Computed properties of MgSnSi2O6 (R3)

The starting structure is that of MgSiO3 (R-3), with 1/2 of the Mg replaced by Sn in one ordered arrangement.

We optimised the atoms and lattice with plane-wave HSE06+D3 in VASP, keeping the symmetry. We then ran r2SCAN-L (VASP) on the result. For comparison we relaxed it with r2SCAN+D3(BJ) (VASP) and the machine-learned potential SevenNet-l3i5+D3(BJ).

Computing times, on virtual CPUs of a shared Intel Xeon server
Method | k-points | One run
HSE06+D3 (VASP) | 3×3×3 | 5.4 min on 6 CPUs
r2SCAN+D3(BJ) (VASP) | 6×6×6 | 3.6 min on 2 CPUs
r2SCAN-L (VASP) | 6×6×6 | 5.9 min on 1 CPU
r2SCAN+rVV10 (VASP) | 6×6×6 | 10 min on 1 CPU
HSEsol (VASP) | 3×3×3 | 3.3 min on 8 CPUs
SevenNet-l3i5+D3(BJ) | n/a | under 1 s on 1 CPU
One run is the wall time to compute the 10-atom cell from scratch, at fixed geometry with those k-points, plus any analysis of its bands, orbitals and charges, which differs between methods. Semilocal runs correct the energies, forces and stresses of HSE06+D3 (VASP) and HSEsol (VASP) for a coarse k-mesh, and a single run's time leaves them out.

HSE06+D3 (VASP): In tests on layered crystals, this functional mostly had a layer's own lattice within 1%, but put the layers 2 to 3% too far apart. r2SCAN-L is an orbital-free form of r2SCAN, which takes the density's Laplacian in place of the kinetic energy density. r2SCAN-L typically makes a semiconductor's gap 0.8 eV too narrow. The HSE06+D3 k-mesh is coarse, which can put its gap about 0.05 eV off.

Trigonal, R3 (No. 146, hexagonal axes), with a = 4.721 Å, c = 20.395 Å
O 9b (0.3336, 0.0484, 0.2173), 9b (0.3334, 0.2985, 0.1212)
Mg 3a (0, 0, 0.5795)
Si 3a (0, 0, 0.8373), 3a (0, 0, 0.1707)
Sn 3a (0, 0, 0.3969)

Mg has 3 O at 1.90 Å; Si has 6 O at 1.75 to 1.81 Å; Sn has 3 O at 2.10 Å.

At 0 K, SevenNet-l3i5+D3(BJ) finds almost no stiffness against one strain.

Property | Method and value
Band gap (eV) | HSE06+D3 gives 4.05, r2SCAN+D3(BJ) gives 3.16, r2SCAN-L gives 3.12
Formation energy (eV/atom) | r2SCAN+D3(BJ) gives −2.572, SevenNet-l3i5+D3(BJ) gives −2.365
Volume per atom (Å³) | HSE06+D3 gives 13.12, r2SCAN+D3(BJ) gives 12.74, SevenNet-l3i5+D3(BJ) gives 12.55
Harmonic-mean hole mass (m_e) | HSE06+D3 gives 1.34, r2SCAN+D3(BJ) gives 1.12, r2SCAN-L gives 1.36

In HSE06+D3 the gap is indirect.